Ag4AlGa (Pmc21)

Ag4AlGa was derived from Au2Al (Pnma) by making a 1 + 1 superlattice of Al and Ga (010) planes, then replacing Au by Ag.

How was it computed?
r2SCAN: meta-GGA DFT (our DFT code), gave the structure
PBEsol: plane-wave DFT (our DFT code), relaxed for itself

Computing times, on virtual CPUs of a shared AMD EPYC server
Method | k-points | One run
r2SCAN (our DFT code) | 9×5×4 | 2.4 min on 1 CPU
r2SCAN (VASP) | 9×5×4 | not given
PBEsol (our DFT code) | 9×5×4 | 97 s on 1 CPU
rMS-RPBEl (VASP) | 9×5×4 | not given
r2SCAN+SOC (our DFT code) | 9×5×4 | 2.4 min on 4 CPUs
HSEsol (our DFT code) | 9×5×4 | 1.8 min on 8 CPUs
HSE06 (our DFT code) | 9×5×4 | 91 s on 8 CPUs
One run is the wall time to compute the 12-atom cell from scratch, at fixed geometry with those k-points, plus any analysis of its bands, orbitals and charges, which differs between methods.

The density of states is a broadened average over interpolated bands, and can be 20% or more from the value at the Fermi level itself.

Where are the atoms?
The crystal is orthorhombic (Pmc21). Its primitive cell in extended XYZ format, in Å:
12
Lattice="0 0 -3.1758 0 -6.8147 0 -9.2399 0 0" pbc="T T T"
Ga -7.167 -2.538 -2.382
Ga -6.693 -5.945 -2.382
Al -2.101 -4.283 -0.794
Al -2.519 -0.876 -0.794
Ag -3.631 -2.759 -2.382
Ag -5.575 -4.039 -0.794
Ag -8.285 -0.632 -0.794
Ag -0.989 -6.166 -2.382
Ag -0.752 -2.398 -2.382
Ag -8.542 -4.427 -0.794
Ag -5.318 -1.019 -0.794
Ag -3.868 -5.806 -2.382

What does the calculation predict?
Property | Method and value
Formation energy (eV/atom) | r2SCAN gives −0.007, PBEsol gives −0.076
Volume per atom (Å³) | r2SCAN gives 16.66, PBEsol gives 16.24
Bulk modulus (GPa) | PBEsol gives 108
Density of states within 0.4 eV of E_F (states/eV per atom) | r2SCAN gives 0.22, PBEsol gives 0.23

It has no band gap in r2SCAN. It has none in HSEsol or HSE06 either. The machine-learned potential SevenNet-0 has no result, as it relaxes the crystal to another structure.

What is known of its stability?
At 0 K, PBEsol finds no imaginary vibration at the zone centre.